Relaxed structures: NaOH

One point defect at a time was put into NaOH: H vacancy; H interstitial; O interstitial. The perfect cell has 24 atoms. Its lattice was held, and the atoms relaxed.

NaOH (P21/m), relaxed in PBE (Quantum ESPRESSO):
{"group": "P2_1/m", "cell": {"a": 3.449, "b": 3.433, "c": 6.0, "beta": 106.47}, "sites": [["H", "2e", 0.0503, 0.25, 0.6001], ["Na", "2e", 0.3365, 0.25, 0.1753], ["O", "2e", 0.1361, 0.25, 0.768]]}

A neutral H interstitial in NaOH (P21/m), 24-atom cell, spin-polarized, relaxed in PBE (Quantum ESPRESSO):
{"group": "P-1", "cell": {"a": 6.866, "b": 6.924, "c": 7.705, "alpha": 63.45, "beta": 63.54, "gamma": 60.28}, "sites": [["H", "1c", 0, 0.5, 0], ["H", "2i", 0.0334, 0.3896, 0.8001], ["H", "2i", 0.1897, 0.6085, 0.7331], ["H", "2i", 0.2935, 0.3961, 0.2737], ["H", "2i", 0.4833, 0.5931, 0.2233], ["Na", "2i", 0.0046, 0.8166, 0.422], ["Na", "2i", 0.2529, 0.8208, 0.9213], ["Na", "2i", 0.2609, 0.1558, 0.0878], ["Na", "2i", 0.4946, 0.1799, 0.5769], ["O", "2i", 0.1084, 0.2251, 0.8128], ["O", "2i", 0.1498, 0.775, 0.681], ["O", "2i", 0.3529, 0.2279, 0.3156], ["O", "2i", 0.3979, 0.7591, 0.1877]]}

A neutral O interstitial in NaOH (P21/m), 24-atom cell, spin-polarized, relaxed in PBE (Quantum ESPRESSO):
{"group": "P-1", "cell": {"a": 6.866, "b": 6.924, "c": 7.705, "alpha": 63.45, "beta": 63.54, "gamma": 60.28}, "sites": [["H", "2i", 0.0318, 0.3816, 0.8196], ["H", "2i", 0.1749, 0.621, 0.7536], ["H", "2i", 0.2913, 0.3923, 0.2719], ["H", "2i", 0.4879, 0.5966, 0.2212], ["Na", "2i", 0.0073, 0.8101, 0.4251], ["Na", "2i", 0.252, 0.8193, 0.9212], ["Na", "2i", 0.2724, 0.153, 0.0929], ["Na", "2i", 0.4912, 0.1841, 0.577], ["O", "1c", 0, 0.5, 0], ["O", "2i", 0.1085, 0.2236, 0.809], ["O", "2i", 0.1523, 0.7817, 0.6718], ["O", "2i", 0.3591, 0.2247, 0.3205], ["O", "2i", 0.3924, 0.7602, 0.1881]]}
